Relaxed structures: SiS2

In SiS2, one S atom in 24 was replaced by P, As or Se. All runs used one cell of 36 atoms, in which the atoms and the lattice relaxed.

P substituting for S in SiS2 (Ibam), 1 in 24, spin-polarized, relaxed in PBE+D3(BJ) (VASP):
36
Lattice="2.6022 -4.8359 8.2884 2.6022 -4.8359 -8.2884 10.5447 0.0745 0" pbc="T T T"
Si 13.152 -4.819 -6.908
Si 7.834 -4.745 -6.909
S 3.785 -6.031 -5.526
S 8.966 -5.916 -5.526
S 11.95 -3.718 -5.526
S 6.688 -3.572 -5.526
Si 13.152 -4.819 -4.143
Si 7.834 -4.745 -4.142
S 6.68 -5.891 -2.761
S 3.771 -3.712 -2.788
S 9.027 -3.612 -2.777
S 12.008 -5.953 -2.737
Si 2.646 -4.868 -1.385
Si 7.851 -4.739 -1.385
S 6.373 -8.548 0.025
S 11.629 -8.448 0.015
S 3.821 -6.039 -0.027
S 8.995 -5.895 -0.005
S 6.698 -3.561 -0.029
S 12.069 -3.638 0.027
S 4.078 -1.055 -0.002
S 9.406 -1.117 -0.026
Si 2.688 -4.895 1.374
Si 7.796 -4.763 1.382
P 6.526 -5.98 2.763
S 12.04 -5.926 2.763
S 3.914 -3.8 2.763
S 8.993 -3.629 2.763
Si 7.796 -4.763 4.143
Si 2.688 -4.895 4.151
S 8.995 -5.895 5.531
S 12.069 -3.638 5.498
S 3.821 -6.039 5.553
S 6.698 -3.561 5.554
Si 2.646 -4.868 6.91
Si 7.851 -4.739 6.911

As substituting for S in SiS2 (Ibam), 1 in 24, spin-polarized, relaxed in PBE+D3(BJ) (VASP):
36
Lattice="2.6089 -4.8332 8.3037 2.6089 -4.8332 -8.3037 10.5894 0.0837 0" pbc="T T T"
Si 13.192 -4.827 -6.921
Si 7.869 -4.737 -6.917
S 3.787 -6.037 -5.536
S 8.99 -5.92 -5.536
S 11.966 -3.752 -5.536
S 6.723 -3.562 -5.536
Si 13.192 -4.827 -4.15
Si 7.869 -4.737 -4.154
S 6.715 -5.871 -2.765
S 3.77 -3.716 -2.807
S 9.074 -3.602 -2.803
S 12.06 -5.952 -2.729
Si 2.653 -4.861 -1.387
Si 7.9 -4.719 -1.401
S 6.379 -8.549 0.039
S 11.683 -8.435 0.035
S 3.834 -6.015 -0.019
S 9.048 -5.875 -0.026
S 12.118 -3.617 0.019
S 6.751 -3.537 -0.047
S 9.451 -1.119 -0.039
S 4.106 -1.038 -0.003
Si 2.689 -4.873 1.377
Si 7.83 -4.762 1.363
As 6.459 -6.063 2.768
S 12.094 -5.902 2.768
S 3.903 -3.767 2.768
S 9.015 -3.642 2.768
Si 2.689 -4.873 4.158
Si 7.83 -4.762 4.173
S 12.118 -3.617 5.517
S 3.834 -6.015 5.555
S 9.048 -5.875 5.562
S 6.751 -3.537 5.582
Si 2.653 -4.861 6.923
Si 7.9 -4.719 6.936

Se substituting for S in SiS2 (Ibam), 1 in 24, relaxed in PBE+D3(BJ) (VASP):
36
Lattice="2.7015 -4.7834 8.2981 2.7015 -4.7834 -8.2981 10.808 0.001 0" pbc="T T T"
Si 8.121 -4.787 -6.908
Si 13.493 -4.802 -6.916
S 3.864 -5.932 -5.532
S 9.278 -5.945 -5.532
S 12.29 -3.695 -5.532
S 6.953 -3.641 -5.532
Si 8.121 -4.787 -4.156
Si 13.493 -4.802 -4.148
S 6.947 -5.915 -2.769
S 3.86 -3.643 -2.783
S 9.304 -3.644 -2.788
S 12.344 -5.939 -2.747
Si 2.704 -4.776 -1.382
Si 8.13 -4.772 -1.4
S 6.561 -8.427 0.017
S 12.006 -8.427 0.022
S 3.885 -5.894 0.01
S 9.295 -5.917 -0.02
S 6.963 -3.619 -0.029
S 12.336 -3.629 -0.009
S 9.642 -1.155 -0.019
S 4.245 -1.131 0.003
Si 2.699 -4.756 1.384
Si 8.099 -4.793 1.356
Se 6.796 -6.029 2.766
S 12.347 -5.906 2.766
S 9.261 -3.675 2.766
S 3.847 -3.595 2.766
Si 2.699 -4.756 4.148
Si 8.099 -4.793 4.176
S 3.885 -5.894 5.522
S 12.336 -3.629 5.541
S 9.295 -5.917 5.552
S 6.963 -3.619 5.562
Si 2.704 -4.776 6.914
Si 8.13 -4.772 6.933
